Relaxed structures: YNi4Cu8

One point defect at a time was put into YNi4Cu8: Ni-on-Cu antisite (14-fold site); Cu vacancy (10-fold site); H interstitial. The perfect cell has 26 atoms. Its lattice was held, and the atoms relaxed.

YNi4Cu8 (C2/m), relaxed in r2SCAN:
{"group": "C2/m", "cell": {"a": 9.526, "b": 8.261, "c": 4.745, "beta": 119.87}, "sites": [["Cu", "4g", 0, 0.3521, 0], ["Cu", "4h", 0, 0.2242, 0.5], ["Cu", "4i", 0.1479, 0.5, 0.648], ["Cu", "4i", 0.2242, 0, 0.7242], ["Ni", "4e", 0.25, 0.25, 0], ["Ni", "4f", 0.25, 0.25, 0.5], ["Y", "2a", 0, 0, 0]]}

YNi4Cu8 (C2/m), relaxed in PBEsol:
{"group": "C2/m", "cell": {"a": 9.484, "b": 8.22, "c": 4.73, "beta": 119.92}, "sites": [["Cu", "4g", 0, 0.3518, 0], ["Cu", "4h", 0, 0.2232, 0.5], ["Cu", "4i", 0.1482, 0.5, 0.6483], ["Cu", "4i", 0.2232, 0, 0.7232], ["Ni", "4e", 0.25, 0.25, 0], ["Ni", "4f", 0.25, 0.25, 0.5], ["Y", "2a", 0, 0, 0]]}

YNi4Cu8 (C2/m), relaxed in r2SCAN+rVV10:
{"group": "C2/m", "cell": {"a": 9.488, "b": 8.229, "c": 4.725, "beta": 119.86}, "sites": [["Cu", "4g", 0, 0.3523, 0], ["Cu", "4h", 0, 0.2238, 0.5], ["Cu", "4i", 0.1477, 0.5, 0.6478], ["Cu", "4i", 0.2238, 0, 0.7238], ["Ni", "4e", 0.25, 0.25, 0], ["Ni", "4f", 0.25, 0.25, 0.5], ["Y", "2a", 0, 0, 0]]}

A neutral Ni-on-Cu antisite (14-fold site) in YNi4Cu8 (C2/m), 26-atom cell, relaxed in r2SCAN:
26
Lattice="-4.1304 4.1304 2.3724 4.1304 4.1304 2.3724 -4.1304 4.1304 -7.1171" pbc="T T T"
Cu -2.269 4.128 -4.747
Cu -4.129 6.001 -4.745
Ni -6.192 6.202 -3.564
Ni -2.061 6.195 -3.562
Ni -6.19 10.315 -3.561
Cu -1.228 4.13 -2.372
Cu 0.002 6.399 -2.373
Cu -4.128 7.042 -2.385
Cu -1.849 8.264 -2.378
Cu -4.127 9.477 -2.386
Ni -2.061 2.066 -1.183
Ni -2.064 6.199 -1.186
Cu 0.004 2.915 0.013
Cu -2.269 4.133 0.003
Cu 0.002 5.349 0.013
Cu -4.128 5.992 0.001
Cu -2.909 8.261 0
Y -0.008 8.261 0
Ni -2.06 2.076 1.189
Ni -2.062 6.19 1.191
Ni -2.064 10.323 1.186
Y -4.11 4.13 2.372
Ni -1.272 4.13 2.372
Cu 1.194 4.13 2.372
Cu 0.001 6.39 2.373
Cu -1.849 8.258 2.378

A neutral Ni-on-Cu antisite (14-fold site) in YNi4Cu8 (C2/m), 26-atom cell, relaxed in PBEsol:
26
Lattice="-4.1101 4.1101 2.365 4.1101 4.1101 2.365 -4.1101 4.1101 -7.0949" pbc="T T T"
Cu -2.266 4.108 -4.733
Cu -4.109 5.962 -4.73
Ni -6.162 6.171 -3.552
Ni -2.051 6.164 -3.551
Ni -6.16 10.265 -3.55
Cu -1.224 4.11 -2.365
Cu 0.002 6.377 -2.365
Cu -4.108 7.005 -2.377
Cu -1.832 8.223 -2.371
Cu -4.107 9.433 -2.378
Ni -2.051 2.056 -1.179
Ni -2.054 6.168 -1.182
Cu 0.003 2.898 0.013
Cu -2.266 4.112 0.003
Cu 0.002 5.325 0.012
Cu -4.108 5.954 0
Cu -2.892 8.22 0
Y -0.007 8.22 0
Ni -2.05 2.065 1.185
Ni -2.052 6.16 1.187
Ni -2.054 10.272 1.182
Y -4.09 4.11 2.365
Ni -1.265 4.11 2.365
Cu 1.192 4.11 2.365
Cu 0.001 6.368 2.365
Cu -1.832 8.217 2.371

A neutral Ni-on-Cu antisite (14-fold site) in YNi4Cu8 (C2/m), 26-atom cell, relaxed in r2SCAN+rVV10:
26
Lattice="-4.1143 4.1143 2.3623 4.1143 4.1143 2.3623 -4.1143 4.1143 -7.0868" pbc="T T T"
Cu -2.264 4.112 -4.727
Cu -4.113 5.973 -4.725
Ni -6.168 6.177 -3.548
Ni -2.053 6.171 -3.547
Ni -6.166 10.275 -3.546
Cu -1.221 4.114 -2.362
Cu 0.002 6.378 -2.363
Cu -4.112 7.017 -2.374
Cu -1.839 8.232 -2.368
Cu -4.111 9.438 -2.375
Ni -2.053 2.058 -1.178
Ni -2.056 6.175 -1.181
Cu 0.004 2.905 0.013
Cu -2.264 4.116 0.002
Cu 0.002 5.326 0.012
Cu -4.112 5.965 0.001
Cu -2.9 8.229 0
Y -0.007 8.229 0
Ni -2.051 2.067 1.184
Ni -2.054 6.166 1.186
Ni -2.056 10.282 1.181
Y -4.096 4.114 2.362
Ni -1.263 4.114 2.362
Cu 1.188 4.114 2.362
Cu 0.001 6.37 2.363
Cu -1.839 8.226 2.368

A neutral Cu vacancy (10-fold site) in YNi4Cu8 (C2/m), 26-atom cell, relaxed in r2SCAN:
25
Lattice="-4.1304 4.1304 2.3724 4.1304 4.1304 2.3724 -4.1304 4.1304 -7.1171" pbc="T T T"
Cu -4.125 5.974 -4.754
Cu -2.286 4.13 -4.745
Cu -5.369 8.254 -4.746
Ni -2.064 6.205 -3.563
Cu -1.239 4.137 -2.371
Cu 0.006 6.417 -2.363
Cu -4.137 7.033 -2.372
Cu -1.849 8.261 -2.372
Cu -4.137 9.489 -2.373
Ni -2.061 6.207 -1.179
Ni -2.064 10.317 -1.182
Cu 0.016 2.915 0.002
Cu -2.28 4.13 0
Cu 0.016 5.346 -0.002
Cu -4.108 6.06 0.01
Cu -2.919 8.283 0.032
Y -0.038 8.258 0.056
Ni -2.054 6.233 1.208
Ni 2.077 6.158 1.164
Ni -2.056 10.292 1.21
Cu 1.211 4.109 2.34
Cu 0.022 6.331 2.363
Ni -2.056 6.229 3.535
Ni 2.069 6.184 3.552
Y -0.038 8.264 4.689

A neutral Cu vacancy (10-fold site) in YNi4Cu8 (C2/m), 26-atom cell, relaxed in PBEsol:
25
Lattice="-4.1101 4.1101 2.365 4.1101 4.1101 2.365 -4.1101 4.1101 -7.0949" pbc="T T T"
Cu -2.279 4.11 -4.73
Cu -4.104 5.941 -4.739
Ni -2.053 6.173 -3.551
Cu -1.237 4.109 -2.365
Cu 0.006 6.389 -2.356
Cu -4.116 6.995 -2.361
Cu -1.831 8.22 -2.365
Cu -4.116 9.445 -2.369
Ni -2.05 6.173 -1.177
Ni -2.053 10.268 -1.179
Cu 0.015 2.899 -0.002
Cu -2.274 4.11 0
Cu 0.015 5.322 0.002
Cu -4.088 6.009 0.009
Cu -2.906 8.237 0.023
Y -0.036 8.217 0.05
Ni 2.068 6.118 1.162
Ni -2.042 6.212 1.203
Ni -2.045 10.23 1.204
Cu 1.204 4.093 2.342
Cu -1.237 4.112 2.365
Cu 0.022 6.321 2.356
Ni -2.045 6.21 3.526
Ni 2.06 6.157 3.542
Y -0.036 8.224 4.68

A neutral Cu vacancy (10-fold site) in YNi4Cu8 (C2/m), 26-atom cell, relaxed in r2SCAN+rVV10:
25
Lattice="-4.1143 4.1143 2.3623 4.1143 4.1143 2.3623 -4.1143 4.1143 -7.0868" pbc="T T T"
Cu -2.28 4.114 -4.725
Cu -4.108 5.948 -4.734
Cu -5.347 8.225 -4.724
Ni -2.056 6.18 -3.547
Cu -1.233 4.118 -2.363
Cu 0.006 6.395 -2.353
Cu -4.121 7.008 -2.361
Cu -1.839 8.229 -2.362
Cu -4.121 9.449 -2.363
Ni -2.052 6.181 -1.175
Ni -2.056 10.277 -1.177
Cu 0.017 2.907 0.001
Cu -2.272 4.114 0
Cu 0.017 5.322 -0.001
Cu -4.092 6.028 0.009
Cu -2.911 8.249 0.031
Y -0.038 8.226 0.056
Ni 2.07 6.128 1.159
Ni -2.044 6.214 1.203
Ni -2.047 10.246 1.204
Cu 1.203 4.094 2.332
Cu 0.022 6.315 2.353
Ni -2.047 6.211 3.52
Ni 2.062 6.161 3.537
Y -0.038 8.231 4.668

A neutral H interstitial in YNi4Cu8 (C2/m), 26-atom cell, relaxed in r2SCAN:
27
Lattice="-4.1304 4.1304 2.3724 4.1304 4.1304 2.3724 -4.1304 4.1304 -7.1171" pbc="T T T"
Cu -2.873 8.182 -4.755
Cu -2.241 4.069 -4.74
Cu -4.082 5.908 -4.726
Cu -5.3 8.199 -4.726
Ni -2.022 6.137 -3.558
Ni -6.142 10.26 -3.551
Ni -2.049 10.264 -3.512
Cu -1.182 4.072 -2.39
Cu 0.035 6.345 -2.368
Cu -4.091 6.972 -2.375
Cu -1.811 8.188 -2.358
Cu -4.093 9.4 -2.358
Y -4.048 12.267 -2.368
Ni -2.025 6.124 -1.19
Ni -2.031 10.258 -1.175
H -1.126 1.728 -0.007
Cu 0.115 2.894 0.008
Cu -2.251 4.07 -0.003
Cu 0.036 5.302 -0.017
Cu -4.084 5.913 -0.017
Cu -2.874 8.185 0.009
Y 0.035 8.204 -0.003
Ni 2.078 6.142 1.135
Ni -2.014 6.118 1.183
Ni -2.029 10.262 1.175
Cu 0.034 6.345 2.368
Cu -1.79 8.191 2.36

A neutral H interstitial in YNi4Cu8 (C2/m), 26-atom cell, relaxed in PBEsol:
27
Lattice="-4.1101 4.1101 2.365 4.1101 4.1101 2.365 -4.1101 4.1101 -7.0949" pbc="T T T"
Cu -2.238 4.049 -4.725
Cu -4.063 5.872 -4.717
Cu -2.849 8.147 -4.739
Cu -5.271 8.16 -4.711
Ni -2.013 6.107 -3.548
Ni -6.112 10.21 -3.54
Ni -2.042 10.22 -3.501
Cu -1.18 4.054 -2.383
Cu 0.035 6.322 -2.36
Cu -4.07 6.934 -2.368
Cu -1.792 8.15 -2.353
Cu -4.074 9.354 -2.35
Y -4.02 12.2 -2.36
Ni -2.018 6.096 -1.186
Ni -2.019 10.208 -1.171
H -1.116 1.691 -0.009
Cu 0.107 2.874 0.009
Cu -2.246 4.052 -0.004
Cu 0.033 5.279 -0.017
Cu -4.066 5.876 -0.011
Cu -2.858 8.146 0.009
Y 0.033 8.165 -0.002
Ni 2.063 6.118 1.13
Ni -2.006 6.09 1.181
Ni -2.018 10.211 1.171
Cu 0.033 6.324 2.361
Cu -1.776 8.153 2.355

A neutral H interstitial in YNi4Cu8 (C2/m), 26-atom cell, relaxed in r2SCAN+rVV10:
27
Lattice="-4.1143 4.1143 2.3623 4.1143 4.1143 2.3623 -4.1143 4.1143 -7.0868" pbc="T T T"
Cu -2.236 4.053 -4.72
Cu -4.066 5.882 -4.707
Cu -5.276 8.167 -4.706
Cu -2.863 8.151 -4.734
Ni -2.014 6.113 -3.543
Ni -6.118 10.22 -3.536
Ni -2.042 10.225 -3.497
Cu -1.176 4.057 -2.38
Cu 0.035 6.324 -2.358
Cu -4.075 6.947 -2.365
Y -4.031 12.218 -2.358
Cu -1.8 8.156 -2.349
Cu -4.077 9.36 -2.347
Ni -2.018 6.1 -1.184
Ni -2.022 10.218 -1.17
H -1.118 1.715 -0.008
Cu 0.113 2.885 0.008
Cu -2.245 4.055 -0.003
Cu 0.035 5.28 -0.017
Cu -4.068 5.887 -0.015
Cu -2.865 8.153 0.009
Y 0.034 8.173 -0.003
Ni 2.068 6.119 1.13
Ni -2.007 6.095 1.179
Ni -2.021 10.222 1.17
Cu 0.033 6.324 2.358
Cu -1.78 8.16 2.35
